NaEu4B3N6 (Im-3m)

The starting structure is that of LiCa4B3N6 (Im-3m), with Ca replaced by Eu, and Li replaced by Na.

VASP relaxed the atoms and the lattice in PBE+U, with PBE PAW potentials (B, N, Na_pv, Eu), a 520 eV cutoff, Gaussian smearing of 0.05 eV, U = 6 eV on Eu f and 4×4×4 k-points along the computed cell's own vectors. The spins are collinear and spin–orbit coupling is left out, so no moment has an orbital part. An atom's moment is the part within a sphere round it, so the atoms' moments needn't add up to the cell's. In a test, a search of spin orders like the one below ended with antiparallel spins for three in four known antiferromagnets, and with parallel ones for seven in eight ferromagnets.

Computing times, on virtual CPUs of a shared Intel Xeon server
Method | k-points | Work | Runs | Total CPU time
PBE+U (VASP) | 4×4×4 | 1 cell of 14 atoms, relaxed | 6 | 2.8 h
A total includes any relaxation, mostly from another method's geometry, and further runs for band edges, spin states, other properties or references, whose cells and meshes can differ.

The PBE+U formation energy is against the pure elements, each relaxed by the same method. It includes the fitted corrections of Wang et al. (2021) that the Materials Project uses: −0.361 eV for each N. In a test on known compounds, such values lay typically 0.05 eV per atom from measured enthalpies, and over 0.18 in one case of ten. It doesn't show whether the crystal is stable against other compounds.

Property | Method and value
Net spin moment of the 14-atom cell | PBE+U gives 28.00 μB
Formation energy | PBE+U gives −1.204 eV/atom
Volume | PBE+U gives 15.38 Å³ per atom

In PBE+U the state given has parallel spins, and a gap at the computed k-points. Its spins started with sizes of 7 μB on Eu. The crystal was first relaxed from a start with parallel spins, and two other patterns of signs were then tried at that geometry. The first state is the one given. The nearest other had antiparallel spins that cancel, and lay 6 meV per atom of Eu above it. So small a difference leaves the true order open. The relaxation kept the symmetry of the atoms and their starting spins. Any distortions of under 0.02 Å were then averaged out.

The crystal is cubic, Im-3m (No. 229), with a = 7.551 Å. These and the sites are of the conventional cell, and the computed one has 14 atoms.

Element | Site | Position | Spin moment in PBE+U (μB)
B | 6b | 0, 0, 1/2 | 0.00
N | 12e | 0, 0, 0.3214 | −0.04
Na | 2a | 0, 0, 0 | 0.00
Eu | 8c | 1/4, 1/4, 1/4 | 6.73